Relaxed structures: ZnTiO3

In ZnTiO3, one Ti atom in 8 was replaced by V, Sn or Sb. All runs used one cell of 40 atoms, in which the atoms and the lattice relaxed.

V substituting for Ti in ZnTiO3 (R-3), 1 in 8, spin-polarized, relaxed in r2SCAN:
{"group": "R3", "cell": {"a": 10.125, "c": 13.87}, "sites": [["O", "9b", 0.0074, 0.1851, 0.5787], ["O", "9b", 0.0083, 0.6852, 0.5792], ["O", "9b", 0.0087, 0.1565, 0.2455], ["O", "9b", 0.0164, 0.8452, 0.0886], ["O", "9b", 0.019, 0.3435, 0.0872], ["O", "9b", 0.1557, 0.6753, 0.0871], ["O", "9b", 0.1586, 0.1483, 0.7541], ["O", "9b", 0.1749, 0.0182, 0.9123], ["Ti", "3a", 0, 0, 0.8541], ["Ti", "9b", 0.0002, 0.5, 0.1459], ["Ti", "9b", 0.0019, 0.5009, 0.8538], ["V", "3a", 0, 0, 0.148], ["Zn", "3a", 0, 0, 0.3609], ["Zn", "3a", 0, 0, 0.6391], ["Zn", "9b", 0.0002, 0.5003, 0.6394], ["Zn", "9b", 0.1669, 0.334, 0.6941]]}

V substituting for Ti in ZnTiO3 (R-3), 1 in 8, spin-polarized, relaxed in PBEsol:
{"group": "R3", "cell": {"a": 10.102, "c": 13.826}, "sites": [["O", "9b", 0.0074, 0.185, 0.5787], ["O", "9b", 0.0086, 0.156, 0.2457], ["O", "9b", 0.0087, 0.6853, 0.5792], ["O", "9b", 0.0159, 0.8455, 0.0887], ["O", "9b", 0.0191, 0.3432, 0.0872], ["O", "9b", 0.1556, 0.6756, 0.087], ["O", "9b", 0.1585, 0.1482, 0.754], ["O", "9b", 0.1751, 0.0182, 0.9123], ["Ti", "3a", 0, 0, 0.8537], ["Ti", "9b", 0.0001, 0.5, 0.1462], ["Ti", "9b", 0.0021, 0.501, 0.8535], ["V", "3a", 0, 0, 0.1485], ["Zn", "3a", 0, 0, 0.3615], ["Zn", "3a", 0, 0, 0.639], ["Zn", "9b", 0.0002, 0.5003, 0.6392], ["Zn", "9b", 0.1668, 0.3338, 0.6941]]}

Sn substituting for Ti in ZnTiO3 (R-3), 1 in 8, relaxed in r2SCAN:
{"group": "R3", "cell": {"a": 10.202, "c": 13.909}, "sites": [["O", "9b", 0.0077, 0.686, 0.5788], ["O", "9b", 0.0092, 0.185, 0.5802], ["O", "9b", 0.0105, 0.1624, 0.2458], ["O", "9b", 0.0178, 0.3449, 0.0883], ["O", "9b", 0.0213, 0.834, 0.0833], ["O", "9b", 0.158, 0.1468, 0.7541], ["O", "9b", 0.1581, 0.6734, 0.0896], ["O", "9b", 0.1748, 0.0198, 0.9118], ["Sn", "3a", 0, 0, 0.1466], ["Ti", "3a", 0, 0, 0.8539], ["Ti", "9b", 0.1674, 0.3356, 0.4795], ["Ti", "9b", 0.1691, 0.8282, 0.1871], ["Zn", "3a", 0, 0, 0.3628], ["Zn", "3a", 0, 0, 0.6403], ["Zn", "9b", 0.0019, 0.5006, 0.3613], ["Zn", "9b", 0.0021, 0.5016, 0.639]]}

Sn substituting for Ti in ZnTiO3 (R-3), 1 in 8, relaxed in PBEsol:
{"group": "R3", "cell": {"a": 10.186, "c": 13.863}, "sites": [["O", "9b", 0.0078, 0.6861, 0.5788], ["O", "9b", 0.0098, 0.1852, 0.5805], ["O", "9b", 0.0108, 0.1629, 0.246], ["O", "9b", 0.018, 0.3451, 0.0886], ["O", "9b", 0.0216, 0.833, 0.0828], ["O", "9b", 0.1578, 0.1467, 0.7541], ["O", "9b", 0.1585, 0.6735, 0.0897], ["O", "9b", 0.1749, 0.02, 0.9118], ["Sn", "3a", 0, 0, 0.1459], ["Ti", "3a", 0, 0, 0.8537], ["Ti", "9b", 0.1679, 0.3358, 0.4798], ["Ti", "9b", 0.1697, 0.8279, 0.187], ["Zn", "3a", 0, 0, 0.3623], ["Zn", "3a", 0, 0, 0.6404], ["Zn", "9b", 0.002, 0.5016, 0.6385], ["Zn", "9b", 0.0022, 0.5002, 0.3616]]}

Sb substituting for Ti in ZnTiO3 (R-3), 1 in 8, spin-polarized, relaxed in r2SCAN:
{"group": "R3", "cell": {"a": 10.218, "c": 13.879}, "sites": [["O", "9b", 0.0087, 0.6569, 0.2461], ["O", "9b", 0.0112, 0.1591, 0.2453], ["O", "9b", 0.0112, 0.1856, 0.5793], ["O", "9b", 0.0172, 0.8375, 0.0863], ["O", "9b", 0.0195, 0.3438, 0.0872], ["O", "9b", 0.1558, 0.6726, 0.0882], ["O", "9b", 0.1579, 0.1468, 0.754], ["O", "9b", 0.1738, 0.0169, 0.9115], ["Sb", "3a", 0, 0, 0.1514], ["Ti", "3a", 0, 0, 0.8534], ["Ti", "9b", 0.1658, 0.336, 0.4797], ["Ti", "9b", 0.1678, 0.8251, 0.1861], ["Zn", "3a", 0, 0, 0.3682], ["Zn", "3a", 0, 0, 0.6399], ["Zn", "9b", 0.0007, 0.5007, 0.6385], ["Zn", "9b", 0.0035, 0.5007, 0.3601]]}

Sb substituting for Ti in ZnTiO3 (R-3), 1 in 8, spin-polarized, relaxed in PBEsol:
{"group": "R3", "cell": {"a": 10.219, "c": 13.827}, "sites": [["O", "9b", 0.009, 0.686, 0.5794], ["O", "9b", 0.0107, 0.1853, 0.5799], ["O", "9b", 0.0124, 0.163, 0.246], ["O", "9b", 0.0185, 0.3439, 0.088], ["O", "9b", 0.021, 0.8299, 0.0844], ["O", "9b", 0.1577, 0.6712, 0.0895], ["O", "9b", 0.158, 0.1459, 0.7543], ["O", "9b", 0.1743, 0.0186, 0.9122], ["Sb", "3a", 0, 0, 0.1459], ["Ti", "3a", 0, 0, 0.8534], ["Ti", "9b", 0.1659, 0.3355, 0.4798], ["Ti", "9b", 0.1679, 0.8259, 0.1867], ["Zn", "3a", 0, 0, 0.3655], ["Zn", "3a", 0, 0, 0.6391], ["Zn", "9b", 0.0012, 0.501, 0.6378], ["Zn", "9b", 0.0052, 0.5015, 0.3606]]}
